Monoclinic Ni4AgCuSb2 from first principles

Ni4AgCuSb2 was built from Ni4AgCuSn2 (Pm; itself made from Ni3Sn by substitution) by replacing Sn by Sb.

Structure relaxed by PBEsol in a DFT program. Relaxed separately: the machine-learned potential PET-OMat-S.

Computing times, on virtual CPUs of a shared Intel Xeon (Granite Rapids) server
Method | k-points | One run
PBEsol | 8×9×8 | 2.4 min on 4 CPUs
r2SCAN | 8×9×8 | 6.1 min on 2 CPUs
PET-OMat-S | n/a | under 1 s on 1 CPU
One run is the wall time to compute the 8-atom cell from scratch, at fixed geometry with those k-points, plus any analysis of its bands, orbitals and charges, which differs between methods.

The cell's proportions changed by 65% as it relaxed. The density of states is a broadened average over interpolated bands, and can be 20% or more from the value at the Fermi level itself. The properties listed below are for a state with no moment on Ni.

The crystal is monoclinic (Pm). Its primitive cell in extended XYZ format, in Å:
8
Lattice="3.9307 0 -5.9531 0 -4.2383 0 -5.2412 0 1.3099" pbc="T T T"
Ni 1.639 -2.119 -4.783
Ni -2.183 0 -2.757
Ni -0.835 -2.119 -3.681
Ni -2.977 0 -0.199
Cu 0.827 -2.119 -1.615
Ag -0.328 0 -0.608
Sb -1.971 -2.119 -1.38
Sb 0.587 0 -3.55

Property | PBEsol | PET-OMat-S
Formation energy (eV/atom) | −0.028 | −0.001
Volume per atom (Å³) | 13.80 | 14.42
Bulk modulus (GPa) | n/a | 121
Density of states at E_F (states/eV per atom) | 0.60 | n/a

It has no band gap in PBEsol, and the states at the Fermi level are mainly Ni d.

At 0 K, PET-OMat-S finds no imaginary vibration in a supercell of 32 atoms.